Sn2V4C3Ge3 (P3m1)

Sn2V4C3Ge3 was modelled from Sn2Si4C3Ge3 (P3m1; itself made from SiGe by substitution) by replacing Si by V.

How was it computed?
rev-vdW-DF2: plane-wave DFT (VASP), gave the structure

Computing times, on virtual CPUs of a shared server
Method | k-points | Work | Runs | Total CPU time
rev-vdW-DF2 (VASP) | 10×10×2 or 11×11×2 | 6 cells of 12 atoms, relaxed | 53 | 38 h
This crystal was computed as one of a series. A total includes any relaxation, mostly from another method's geometry, and further runs for band edges, spin states, other properties or references, whose cells and meshes can differ.

A machine-learned potential finds that this structure, once disturbed, distorts and gains at least 222 meV per atom. The density of states is a broadened average over interpolated bands, and can be 20% or more from the value at the Fermi level itself. The formation energy's elemental references include diamond-cubic C. The spins were started parallel, and another order may lie lower.

What does the calculation predict?
Formation energy (eV/atom): rev-vdW-DF2 gives 0.542
Spin moment per atom (μB): rev-vdW-DF2 gives 0.22
Volume per atom (Å³): rev-vdW-DF2 gives 16.68
Density of states within 0.4 eV of E_F (states/eV per atom): rev-vdW-DF2 gives 0.84

It has no band gap in rev-vdW-DF2, and the states at the Fermi level are mainly V d.

What is known of its stability?
In rev-vdW-DF2 it is unstable against its elements.

Where are the atoms?
data_Sn2V4C3Ge3
_symmetry_space_group_name_H-M 'P3m1'
_symmetry_Int_Tables_number 156
_cell_length_a 3.19
_cell_length_b 3.19
_cell_length_c 22.711
_cell_angle_alpha 90
_cell_angle_beta 90
_cell_angle_gamma 120
loop_
_atom_site_label
_atom_site_fract_x
_atom_site_fract_y
_atom_site_fract_z
C1 0.3333 0.6667 0.0679
C2 0.6667 0.3333 0.2103
C3 0 0 0.3205
V1 0 0 0.0392
V2 0.6667 0.3333 0.2945
V3 0.3333 0.6667 0.6571
V4 0.6667 0.3333 0.8491
Ge1 0.3333 0.6667 0.5504
Ge2 0.6667 0.3333 0.7399
Ge3 0 0 0.9292
Sn1 0.3333 0.6667 0.1662
Sn2 0 0 0.4256